Computed properties of BaSrHfPbO6 (Pmmm)

BaSrHfPbO6 was modelled from Ba2TiPbO6 (P4/mmm; itself made from BaTiO3 by substitution) by replacing Ti by Hf, then replacing 50% of the Ba by Sr in an ordered pattern.

VASP relaxed the cell in PBEsol, with PBE PAW potentials (O, Sr_sv, Ba_sv, Hf_pv, Pb_d), a 520 eV cutoff, Gaussian smearing of 0.02 eV. That geometry also served for the hybrid HSE06@PBE (GPAW). A copy was also relaxed with the machine-learned potential MACE-MPA-0.

A machine-learned potential finds that this structure, once disturbed, distorts and gains at least 29 meV per atom. Spin-orbit coupling is left out of the properties listed below, though the crystal holds Pb.

Property | PBEsol | HSE06@PBE | MACE-MPA-0
Band gap (eV) | 1.68 | 3.30 | n/a
Formation energy (eV/atom) | −2.611 | n/a | −2.660
Volume per atom (Å³) | 14.67 | n/a | 15.26
Mean electronic permittivity | 5.06 | n/a | n/a

In PBEsol the gap is indirect; the valence edge is mainly O p; the conduction edge is mainly Pb s and O p.

At 0 K, PBEsol finds it unstable, with imaginary vibration at the zone centre (down to 122i cm⁻¹).

{"space_group": "Pmmm (No. 47)", "abc_angstrom": [4.193, 5.896, 5.933], "angles": [90, 90, 90], "sites": [["O", "1b", 0.5, 0, 0], ["O", "4u", 0, 0.2523, 0.2596], ["O", "1h", 0.5, 0.5, 0.5], ["Hf", "1g", 0, 0.5, 0.5], ["Sr", "1d", 0.5, 0, 0.5], ["Ba", "1f", 0.5, 0.5, 0], ["Pb", "1a", 0, 0, 0]]}

Hf has 6 O at 2.04 to 2.10 Å; Pb has 6 O at 2.10 to 2.14 Å.

Computing times, on virtual CPUs of a shared server
Method | k-points | One run
PBEsol (VASP) | 4×4×6 | not given
SCAN (GPAW) | 4×4×6 | 13 min on 8 CPUs
HSE06@PBE (GPAW) | 2×2×3 | 2.2 min on 2 CPUs
MACE-MPA-0 | n/a | under 1 s on 1 CPU
One run is the wall time to compute the 10-atom cell from scratch, at fixed geometry with those k-points, plus any analysis of its bands, orbitals and charges, which differs between methods.